Relaxed structures: TiAuIn

In TiAuIn, every Ti atom was replaced by Sc, Zr or Hf. Each began in the structure of TiAuIn, and the atoms and the lattice relaxed within its symmetry.

TiAuIn (F-43m), relaxed in LDA (ABINIT):
{"group": "F-43m", "cell": {"a": 6.189}, "sites": [["Au", "4c", 0.25, 0.25, 0.25], ["In", "4b", 0, 0, 0.5], ["Ti", "4a", 0, 0, 0]]}

TiAuIn (F-43m), relaxed in LAK (VASP):
{"group": "F-43m", "cell": {"a": 6.379}, "sites": [["Au", "4c", 0.25, 0.25, 0.25], ["In", "4b", 0, 0, 0.5], ["Ti", "4a", 0, 0, 0]]}

ScAuIn (F-43m), relaxed in PBEsol (VASP):
{"group": "F-43m", "cell": {"a": 6.452}, "sites": [["Au", "4c", 0.25, 0.25, 0.25], ["In", "4b", 0, 0, 0.5], ["Sc", "4a", 0, 0, 0]]}

ScAuIn (F-43m), relaxed in LDA (ABINIT):
{"group": "F-43m", "cell": {"a": 6.382}, "sites": [["Au", "4c", 0.25, 0.25, 0.25], ["In", "4b", 0, 0, 0.5], ["Sc", "4a", 0, 0, 0]]}

ScAuIn (F-43m), relaxed in LAK (VASP):
{"group": "F-43m", "cell": {"a": 6.613}, "sites": [["Au", "4c", 0.25, 0.25, 0.25], ["In", "4b", 0, 0, 0.5], ["Sc", "4a", 0, 0, 0]]}

ZrAuIn (F-43m), relaxed in LDA (ABINIT):
{"group": "F-43m", "cell": {"a": 6.365}, "sites": [["Au", "4c", 0.25, 0.25, 0.25], ["In", "4b", 0, 0, 0.5], ["Zr", "4a", 0, 0, 0]]}

ZrAuIn (F-43m), relaxed in LAK (VASP):
{"group": "F-43m", "cell": {"a": 6.572}, "sites": [["Au", "4c", 0.25, 0.25, 0.25], ["In", "4b", 0, 0, 0.5], ["Zr", "4a", 0, 0, 0]]}

HfAuIn (F-43m), relaxed in LDA (ABINIT):
{"group": "F-43m", "cell": {"a": 6.315}, "sites": [["Au", "4c", 0.25, 0.25, 0.25], ["Hf", "4a", 0, 0, 0], ["In", "4b", 0, 0, 0.5]]}

HfAuIn (F-43m), relaxed in LAK (VASP):
{"group": "F-43m", "cell": {"a": 6.515}, "sites": [["Au", "4c", 0.25, 0.25, 0.25], ["Hf", "4a", 0, 0, 0], ["In", "4b", 0, 0, 0.5]]}

ZrAuIn (F-43m), held on the lattice of TiAuIn, relaxed in r2SCAN (VASP):
{"group": "F-43m", "cell": {"a": 6.295}, "sites": [["Au", "4c", 0.25, 0.25, 0.25], ["In", "4b", 0, 0, 0.5], ["Zr", "4a", 0, 0, 0]]}

ZrAuIn (F-43m), held on the lattice of TiAuIn, relaxed in PBEsol (VASP):
{"group": "F-43m", "cell": {"a": 6.249}, "sites": [["Au", "4c", 0.25, 0.25, 0.25], ["In", "4b", 0, 0, 0.5], ["Zr", "4a", 0, 0, 0]]}

ZrAuIn (F-43m), held on the lattice of TiAuIn, relaxed in LDA (ABINIT):
{"group": "F-43m", "cell": {"a": 6.19}, "sites": [["Au", "4c", 0.25, 0.25, 0.25], ["In", "4b", 0, 0, 0.5], ["Zr", "4a", 0, 0, 0]]}

ZrAuIn (F-43m), held on the lattice of TiAuIn, relaxed in LAK (VASP):
{"group": "F-43m", "cell": {"a": 6.38}, "sites": [["Au", "4c", 0.25, 0.25, 0.25], ["In", "4b", 0, 0, 0.5], ["Zr", "4a", 0, 0, 0]]}
